Relaxed structures: In10Sn4Bi

One point defect at a time was put into In10Sn4Bi: In vacancy (10-fold site); Sn vacancy; Bi interstitial. The perfect cell has 30 atoms. Its lattice was held, and the atoms relaxed.

In10Sn4Bi (I4/m), relaxed in PBEsol:
{"group": "I4/m", "cell": {"a": 11.162, "c": 7.359}, "sites": [["Bi", "2a", 0, 0, 0], ["In", "4d", 0, 0.5, 0.25], ["In", "16i", 0.1016, 0.7967, 0.262], ["Sn", "8h", 0.102, 0.305, 0.5]]}

In10Sn4Bi (I4/m), relaxed in r2SCAN:
{"group": "I4/m", "cell": {"a": 11.298, "c": 7.395}, "sites": [["Bi", "2a", 0, 0, 0], ["In", "4d", 0, 0.5, 0.25], ["In", "16i", 0.1022, 0.7959, 0.2606], ["Sn", "8h", 0.1005, 0.3041, 0.5]]}

A neutral In vacancy (10-fold site) in In10Sn4Bi (I4/m), 30-atom cell, relaxed in PBEsol:
29
Lattice="0 0 -7.3592 0 11.162 0 11.162 0 0" pbc="T T T"
Sn 8.947 4.493 -7.336
Sn 2.254 6.652 -7.325
In 6.585 3.195 -5.737
In 7.865 6.778 -5.617
In 8.991 10.148 -5.629
In 10.052 2.311 -5.458
In 3.284 4.369 -5.535
In 4.468 7.901 -5.51
In 1.2 8.927 -5.528
In 5.509 11.117 -5.515
In 0.048 5.529 -5.441
In 2.237 1.117 -5.239
Sn 7.757 1.133 -3.762
Sn 10.069 7.891 -3.776
Bi 5.652 5.493 -3.723
Sn 3.328 10.041 -3.568
Sn 1.121 3.34 -3.548
In 5.523 0.037 -1.865
In 9.972 2.29 -1.89
In 8.943 10.116 -1.907
In 3.323 4.359 -1.753
In 11.146 5.668 -1.834
In 7.907 6.751 -1.838
In 4.482 7.767 -1.791
In 1.133 8.88 -1.846
In 6.656 3.222 -1.704
Bi 0.187 0.129 -0.06
Sn 6.721 9.008 -0.052
Sn 4.206 2.046 -0.021

A neutral In vacancy (10-fold site) in In10Sn4Bi (I4/m), 30-atom cell, relaxed in r2SCAN:
29
Lattice="0 0 -7.3947 0 11.2982 0 11.2982 0 0" pbc="T T T"
Sn 9.079 4.556 -7.372
Sn 4.374 2.131 -7.343
In 6.735 3.256 -5.689
In 3.328 4.476 -5.576
In 7.958 6.853 -5.634
In 4.506 7.98 -5.564
In 1.212 8.981 -5.581
In 9.048 10.254 -5.608
In 10.125 2.329 -5.476
In 0.054 5.624 -5.509
In 5.623 11.253 -5.516
In 2.272 1.141 -5.328
Sn 10.2 7.987 -3.788
Sn 7.854 1.132 -3.698
Bi 5.706 5.568 -3.711
Sn 3.373 10.167 -3.651
Sn 1.112 3.397 -3.644
In 10.159 2.318 -1.88
In 11.28 5.732 -1.874
In 1.163 9.032 -1.886
In 9.02 10.201 -1.898
In 5.521 0.041 -1.847
In 3.33 4.333 -1.78
In 8.009 6.833 -1.836
In 4.53 7.895 -1.824
In 6.772 3.287 -1.702
Bi 0.115 0.077 -0.015
Sn 2.283 6.723 -0.04
Sn 6.772 9.109 -0.044

A neutral Sn vacancy in In10Sn4Bi (I4/m), 30-atom cell, relaxed in PBEsol:
29
Lattice="0 0 -7.3592 0 11.162 0 11.162 0 0" pbc="T T T"
In 5.47 0.172 -5.768
In 2.518 1.252 -5.768
In 6.41 3.171 -5.802
In 3.443 4.231 -5.775
In 7.906 6.635 -5.568
In 0.103 5.527 -5.543
In 4.462 7.92 -5.49
In 1.159 8.966 -5.504
In 9.978 2.289 -5.359
In 8.793 10.05 -5.43
Sn 7.619 1.155 -3.68
Sn 1.237 3.312 -3.68
Bi 5.588 5.567 -3.68
Sn 10.102 7.777 -3.68
Sn 3.35 10.19 -3.68
In 9.978 2.289 -2
In 4.462 7.92 -1.869
In 1.159 8.966 -1.855
In 8.793 10.05 -1.929
In 0.103 5.527 -1.816
In 7.906 6.635 -1.792
In 5.47 0.172 -1.591
In 2.518 1.252 -1.591
In 6.41 3.171 -1.557
In 3.443 4.231 -1.584
Bi 11.05 0.078 0
Sn 8.955 4.375 0
Sn 2.306 6.732 0
Sn 6.693 8.869 0

A neutral Sn vacancy in In10Sn4Bi (I4/m), 30-atom cell, relaxed in r2SCAN:
29
Lattice="0 0 -7.3947 0 11.2982 0 11.2982 0 0" pbc="T T T"
In 5.545 0.166 -5.777
In 2.574 1.276 -5.778
In 6.458 3.184 -5.821
In 3.486 4.273 -5.786
In 0.079 5.602 -5.582
In 8.008 6.732 -5.599
In 4.515 8.021 -5.53
In 1.175 9.048 -5.541
In 8.913 10.18 -5.473
In 10.109 2.325 -5.407
Sn 7.754 1.166 -3.697
Sn 1.219 3.382 -3.697
Bi 5.67 5.675 -3.697
Sn 10.219 7.887 -3.697
Sn 3.372 10.288 -3.697
In 10.109 2.325 -1.988
In 4.515 8.021 -1.865
In 1.175 9.048 -1.854
In 8.913 10.18 -1.922
In 0.079 5.602 -1.812
In 8.008 6.732 -1.796
In 5.545 0.166 -1.618
In 2.574 1.276 -1.617
In 6.458 3.184 -1.573
In 3.486 4.273 -1.609
Bi 11.21 0.076 0
Sn 9.025 4.428 0
Sn 2.338 6.787 0
Sn 6.775 8.99 0

A neutral Bi interstitial in In10Sn4Bi (I4/m), 30-atom cell, relaxed in PBEsol:
{"group": "P-1", "cell": {"a": 7.359, "b": 11.162, "c": 11.162, "alpha": 90.0, "beta": 90.0, "gamma": 90.0}, "sites": [["Bi", "1h", 0.5, 0.5, 0.5], ["Bi", "2i", 0.2148, 0.9345, 0.2081], ["In", "2i", 0.1872, 0.8499, 0.9148], ["In", "2i", 0.2076, 0.1392, 0.002], ["In", "2i", 0.2089, 0.7156, 0.4279], ["In", "2i", 0.2141, 0.446, 0.2865], ["In", "2i", 0.2232, 0.9878, 0.5071], ["In", "2i", 0.2234, 0.5752, 0.712], ["In", "2i", 0.2284, 0.5099, 0.9925], ["In", "2i", 0.238, 0.2783, 0.5929], ["In", "2i", 0.4794, 0.6741, 0.1811], ["In", "2i", 0.487, 0.1866, 0.3628], ["Sn", "2i", 0.0017, 0.3285, 0.8293], ["Sn", "2i", 0.0358, 0.1913, 0.3468], ["Sn", "2i", 0.3696, 0.0604, 0.7606], ["Sn", "2i", 0.4748, 0.3118, 0.1092]]}
